Relaxed structures: CuSbTe2

In CuSbTe2, every Cu atom was replaced by Li, Ag or Au. Each began in the structure of CuSbTe2, and the atoms and the lattice relaxed within its symmetry.

AgSbTe2 (R3m), unstable to distortion according to a learned potential, relaxed in PBE (VASP):
{"group": "R3m", "cell": {"a": 5.043, "c": 20.075}, "sites": [["Ag", "3a", 0, 0, 0.5111], ["Sb", "3a", 0, 0, 0.0054], ["Te", "3a", 0, 0, 0.3669], ["Te", "3a", 0, 0, 0.8667]]}

AuSbTe2 (R3m), unstable to distortion according to a learned potential, relaxed in PBE (VASP):
{"group": "R3m", "cell": {"a": 4.668, "c": 23.316}, "sites": [["Au", "3a", 0, 0, 0.4615], ["Sb", "3a", 0, 0, 0.0179], ["Te", "3a", 0, 0, 0.1445], ["Te", "3a", 0, 0, 0.6262]]}
